Relaxed structures: BaCdOSe

In BaCdOSe, one Cd atom in 8 was replaced by Al, Cu or In. All runs used one cell of 32 atoms, in which the atoms and the lattice relaxed.

BaCdOSe (P63mc), relaxed in r2SCAN+D4:
{"group": "P6_3mc", "cell": {"a": 4.296, "c": 12.602}, "sites": [["Ba", "2b", "1/3", "2/3", 0.9988], ["Cd", "2a", 0, 0, 0.2757], ["O", "2a", 0, 0, 0.4441], ["Se", "2b", "1/3", "2/3", 0.6962]]}

Al substituting for Cd in BaCdOSe (P63mc), 1 in 8, relaxed in r2SCAN:
{"group": "P3m1", "cell": {"a": 8.654, "c": 12.511}, "sites": [["Al", "1a", 0, 0, 0.22], ["Ba", "1b", "1/3", "2/3", 0.4987], ["Ba", "1c", "2/3", "1/3", 0.0009], ["Ba", "3d", 0.1683, 0.3366, 0.0024], ["Ba", "3d", 0.3334, 0.1667, 0.5039], ["Cd", "1a", 0, 0, 0.7255], ["Cd", "3d", 0.0018, 0.5009, 0.7252], ["Cd", "3d", 0.5005, 0.0009, 0.2251], ["O", "1a", 0, 0, 0.0829], ["O", "1a", 0, 0, 0.5553], ["O", "3d", 0.0026, 0.5013, 0.0543], ["O", "3d", 0.0042, 0.5021, 0.5544], ["Se", "1b", "1/3", "2/3", 0.8055], ["Se", "1c", "2/3", "1/3", 0.3039], ["Se", "3d", 0.1528, 0.3056, 0.2937], ["Se", "3d", 0.3332, 0.1666, 0.8039]]}

Al substituting for Cd in BaCdOSe (P63mc), 1 in 8, relaxed in PBEsol:
{"group": "P3m1", "cell": {"a": 8.571, "c": 12.33}, "sites": [["Al", "1a", 0, 0, 0.22], ["Ba", "1b", "1/3", "2/3", 0.4987], ["Ba", "1c", "2/3", "1/3", 0.001], ["Ba", "3d", 0.1683, 0.3365, 0.0021], ["Ba", "3d", 0.3336, 0.1668, 0.5044], ["Cd", "1a", 0, 0, 0.726], ["Cd", "3d", 0.0018, 0.5009, 0.7258], ["Cd", "3d", 0.5006, 0.0012, 0.2255], ["O", "1a", 0, 0, 0.0803], ["O", "1a", 0, 0, 0.5537], ["O", "3d", 0.0027, 0.5013, 0.0528], ["O", "3d", 0.004, 0.502, 0.553], ["Se", "1b", "1/3", "2/3", 0.8065], ["Se", "1c", "2/3", "1/3", 0.3051], ["Se", "3d", 0.1541, 0.3083, 0.2951], ["Se", "3d", 0.3333, 0.1666, 0.8047]]}

Al substituting for Cd in BaCdOSe (P63mc), 1 in 8, relaxed in r2SCAN+D4:
{"group": "P3m1", "cell": {"a": 8.63, "c": 12.438}, "sites": [["Al", "1a", 0, 0, 0.2204], ["Ba", "1b", "1/3", "2/3", 0.4974], ["Ba", "1c", "2/3", "1/3", 0.0011], ["Ba", "3d", 0.1682, 0.3364, 0.0021], ["Ba", "3d", 0.3334, 0.1667, 0.5036], ["Cd", "1a", 0, 0, 0.7258], ["Cd", "3d", 0.002, 0.501, 0.7253], ["Cd", "3d", 0.5002, 0.0004, 0.2255], ["O", "1a", 0, 0, 0.0827], ["O", "1a", 0, 0, 0.5549], ["O", "3d", 0.0027, 0.5013, 0.054], ["O", "3d", 0.0044, 0.5022, 0.5537], ["Se", "1b", "1/3", "2/3", 0.806], ["Se", "1c", "2/3", "1/3", 0.3042], ["Se", "3d", 0.1529, 0.3058, 0.2944], ["Se", "3d", 0.3333, 0.1666, 0.8043]]}

Al substituting for Cd in BaCdOSe (P63mc), 1 in 8, relaxed in HSE06:
{"group": "P3m1", "cell": {"a": 8.634, "c": 12.603}, "sites": [["Al", "1a", 0, 0, 0.2188], ["Ba", "1b", "1/3", "2/3", 0.5007], ["Ba", "1c", "2/3", "1/3", 0.0016], ["Ba", "3d", 0.1687, 0.3374, 0.0036], ["Ba", "3d", 0.3333, 0.1667, 0.5031], ["Cd", "1a", 0, 0, 0.7245], ["Cd", "3d", 0.0011, 0.5006, 0.7248], ["Cd", "3d", 0.5005, 0.001, 0.2244], ["O", "1a", 0, 0, 0.0828], ["O", "1a", 0, 0, 0.5559], ["O", "3d", 0.0026, 0.5013, 0.0548], ["O", "3d", 0.0035, 0.5018, 0.5555], ["Se", "1b", "1/3", "2/3", 0.805], ["Se", "1c", "2/3", "1/3", 0.3034], ["Se", "3d", 0.153, 0.306, 0.2926], ["Se", "3d", 0.3329, 0.1664, 0.804]]}

Cu substituting for Cd in BaCdOSe (P63mc), 1 in 8, spin-polarized, relaxed in r2SCAN:
{"group": "P3m1", "cell": {"a": 8.568, "c": 12.614}, "sites": [["Ba", "1b", "1/3", "2/3", 0.4954], ["Ba", "1c", "2/3", "1/3", 0.0029], ["Ba", "3d", 0.1667, 0.3333, 0.0052], ["Ba", "3d", 0.332, 0.166, 0.5005], ["Cd", "1a", 0, 0, 0.7257], ["Cd", "3d", 0.0019, 0.501, 0.2269], ["Cd", "3d", 0.002, 0.501, 0.7237], ["Cu", "1a", 0, 0, 0.2138], ["O", "1a", 0, 0, 0.0659], ["O", "1a", 0, 0, 0.5573], ["O", "3d", 0.0008, 0.5004, 0.058], ["O", "3d", 0.0033, 0.5016, 0.555], ["Se", "1b", "1/3", "2/3", 0.8065], ["Se", "1c", "2/3", "1/3", 0.3052], ["Se", "3d", 0.1554, 0.3108, 0.2957], ["Se", "3d", 0.3341, 0.1671, 0.8047]]}

Cu substituting for Cd in BaCdOSe (P63mc), 1 in 8, spin-polarized, relaxed in PBEsol:
{"group": "P3m1", "cell": {"a": 8.486, "c": 12.415}, "sites": [["Ba", "1b", "1/3", "2/3", 0.4938], ["Ba", "1c", "2/3", "1/3", 0.0033], ["Ba", "3d", 0.1663, 0.3327, 0.0056], ["Ba", "3d", 0.3321, 0.166, 0.5007], ["Cd", "1a", 0, 0, 0.7263], ["Cd", "3d", 0.0025, 0.5012, 0.2278], ["Cd", "3d", 0.0027, 0.5013, 0.7241], ["Cu", "1a", 0, 0, 0.2145], ["O", "1a", 0, 0, 0.064], ["O", "1a", 0, 0, 0.5558], ["O", "3d", 0.0006, 0.5003, 0.0569], ["O", "3d", 0.0039, 0.5019, 0.5532], ["Se", "1b", "1/3", "2/3", 0.8082], ["Se", "1c", "2/3", "1/3", 0.3065], ["Se", "3d", 0.1545, 0.3089, 0.2958], ["Se", "3d", 0.3344, 0.1672, 0.8055]]}

Cu substituting for Cd in BaCdOSe (P63mc), 1 in 8, spin-polarized, relaxed in r2SCAN+D4:
{"group": "P3m1", "cell": {"a": 8.545, "c": 12.546}, "sites": [["Ba", "1b", "1/3", "2/3", 0.4945], ["Ba", "1c", "2/3", "1/3", 0.0029], ["Ba", "3d", 0.1666, 0.3332, 0.0048], ["Ba", "3d", 0.332, 0.166, 0.5003], ["Cd", "1a", 0, 0, 0.726], ["Cd", "3d", 0.0022, 0.5011, 0.2272], ["Cd", "3d", 0.0022, 0.5011, 0.7239], ["Cu", "1a", 0, 0, 0.2142], ["O", "1a", 0, 0, 0.0656], ["O", "1a", 0, 0, 0.557], ["O", "3d", 0.0009, 0.5004, 0.0577], ["O", "3d", 0.0035, 0.5017, 0.5545], ["Se", "1b", "1/3", "2/3", 0.8072], ["Se", "1c", "2/3", "1/3", 0.3055], ["Se", "3d", 0.1554, 0.3107, 0.2961], ["Se", "3d", 0.3342, 0.1671, 0.8051]]}

In substituting for Cd in BaCdOSe (P63mc), 1 in 8, spin-polarized, relaxed in r2SCAN:
{"group": "P3m1", "cell": {"a": 8.688, "c": 12.577}, "sites": [["Ba", "1b", "1/3", "2/3", 0.5067], ["Ba", "1c", "2/3", "1/3", 0.9994], ["Ba", "3d", 0.1681, 0.3362, 0], ["Ba", "3d", 0.3342, 0.1671, 0.5036], ["Cd", "1a", 0, 0, 0.7239], ["Cd", "3d", 0.5005, 0.001, 0.726], ["Cd", "3d", 0.5009, 0.0018, 0.2223], ["In", "1a", 0, 0, 0.2299], ["O", "1a", 0, 0, 0.0659], ["O", "1a", 0, 0, 0.5545], ["O", "3d", 0.0009, 0.5005, 0.053], ["O", "3d", 0.5006, 0.0011, 0.5564], ["Se", "1b", "1/3", "2/3", 0.8024], ["Se", "1c", "2/3", "1/3", 0.3014], ["Se", "3d", 0.1699, 0.3398, 0.3015], ["Se", "3d", 0.3321, 0.1661, 0.803]]}

In substituting for Cd in BaCdOSe (P63mc), 1 in 8, spin-polarized, relaxed in PBEsol:
{"group": "P3m1", "cell": {"a": 8.603, "c": 12.398}, "sites": [["Ba", "1b", "1/3", "2/3", 0.507], ["Ba", "1c", "2/3", "1/3", 0.9993], ["Ba", "3d", 0.1681, 0.3362, 0.9999], ["Ba", "3d", 0.3344, 0.1672, 0.504], ["Cd", "1a", 0, 0, 0.7243], ["Cd", "3d", 0.5004, 0.0009, 0.7266], ["Cd", "3d", 0.5012, 0.0024, 0.2227], ["In", "1a", 0, 0, 0.2301], ["O", "1a", 0, 0, 0.0637], ["O", "1a", 0, 0, 0.5529], ["O", "3d", 0.0009, 0.5004, 0.0515], ["O", "3d", 0.5004, 0.0009, 0.5551], ["Se", "1b", "1/3", "2/3", 0.8034], ["Se", "1c", "2/3", "1/3", 0.3028], ["Se", "3d", 0.1698, 0.3395, 0.3026], ["Se", "3d", 0.3321, 0.166, 0.8038]]}

In substituting for Cd in BaCdOSe (P63mc), 1 in 8, spin-polarized, relaxed in r2SCAN+D4:
{"group": "P3m1", "cell": {"a": 8.666, "c": 12.504}, "sites": [["Ba", "1b", "1/3", "2/3", 0.5062], ["Ba", "1c", "2/3", "1/3", 0.9991], ["Ba", "3d", 0.168, 0.336, 0.9999], ["Ba", "3d", 0.3342, 0.1671, 0.5032], ["Cd", "1a", 0, 0, 0.7241], ["Cd", "3d", 0.5005, 0.0009, 0.7262], ["Cd", "3d", 0.501, 0.002, 0.2225], ["In", "1a", 0, 0, 0.2305], ["O", "1a", 0, 0, 0.0658], ["O", "1a", 0, 0, 0.554], ["O", "3d", 0.0008, 0.5004, 0.0526], ["O", "3d", 0.5005, 0.0011, 0.5559], ["Se", "1b", "1/3", "2/3", 0.8029], ["Se", "1c", "2/3", "1/3", 0.302], ["Se", "3d", 0.17, 0.34, 0.302], ["Se", "3d", 0.3321, 0.166, 0.8034]]}
